Relaxed structures: Nb2CSn

In Nb2CSn, one Sn atom in 8 was replaced by As, In or Pb. All runs used one cell of 32 atoms, in which the atoms and the lattice relaxed.

As substituting for Sn in Nb2CSn (P63/mmc), 1 in 8, relaxed in PBEsol (VASP):
{"group": "P-6m2", "cell": {"a": 6.469, "c": 13.553}, "sites": [["As", "1b", 0, 0, 0.5], ["C", "2h", "1/3", "2/3", 0.2565], ["C", "6n", 0.3335, 0.1668, 0.2522], ["Nb", "2g", 0, 0, 0.1689], ["Nb", "2i", "2/3", "1/3", 0.3347], ["Nb", "6n", 0.0023, 0.5012, 0.1697], ["Nb", "6n", 0.1627, 0.3255, 0.3382], ["Sn", "1e", "2/3", "1/3", 0], ["Sn", "3j", 0.1668, 0.3335, 0], ["Sn", "3k", 0.5018, 0.0035, 0.5]]}

In substituting for Sn in Nb2CSn (P63/mmc), 1 in 8, relaxed in PBEsol (VASP):
{"group": "P-6m2", "cell": {"a": 6.437, "c": 13.839}, "sites": [["C", "2h", "1/3", "2/3", 0.249], ["C", "6n", 0.3332, 0.1666, 0.2498], ["In", "1b", 0, 0, 0.5], ["Nb", "2g", 0, 0, 0.1668], ["Nb", "2i", "2/3", "1/3", 0.3329], ["Nb", "6n", 0.1674, 0.3347, 0.3321], ["Nb", "6n", 0.5001, 0.0001, 0.1667], ["Sn", "1e", "2/3", "1/3", 0], ["Sn", "3j", 0.1668, 0.3336, 0], ["Sn", "3k", 0.0017, 0.5008, 0.5]]}

Pb substituting for Sn in Nb2CSn (P63/mmc), 1 in 8, relaxed in PBEsol (VASP):
{"group": "P-6m2", "cell": {"a": 6.472, "c": 13.778}, "sites": [["C", "2h", "1/3", "2/3", 0.2488], ["C", "6n", 0.3341, 0.167, 0.2494], ["Nb", "2g", 0, 0, 0.1672], ["Nb", "2i", "2/3", "1/3", 0.3326], ["Nb", "6n", 0.1676, 0.3351, 0.3308], ["Nb", "6n", 0.5003, 0.0006, 0.1668], ["Pb", "1b", 0, 0, 0.5], ["Sn", "1e", "2/3", "1/3", 0], ["Sn", "3j", 0.1664, 0.3328, 0], ["Sn", "3k", 0.0016, 0.5008, 0.5]]}

Pb substituting for Sn in Nb2CSn (P63/mmc), 1 in 8, relaxed in r2SCAN (VASP):
{"group": "P-6m2", "cell": {"a": 6.55, "c": 13.786}, "sites": [["C", "2h", "1/3", "2/3", 0.2489], ["C", "6n", 0.3344, 0.1672, 0.2494], ["Nb", "2g", 0, 0, 0.1677], ["Nb", "2i", "2/3", "1/3", 0.3324], ["Nb", "6n", 0.1676, 0.3353, 0.3303], ["Nb", "6n", 0.5002, 0.0005, 0.1671], ["Pb", "1b", 0, 0, 0.5], ["Sn", "1e", "2/3", "1/3", 0], ["Sn", "3j", 0.1663, 0.3326, 0], ["Sn", "3k", 0.0021, 0.5011, 0.5]]}
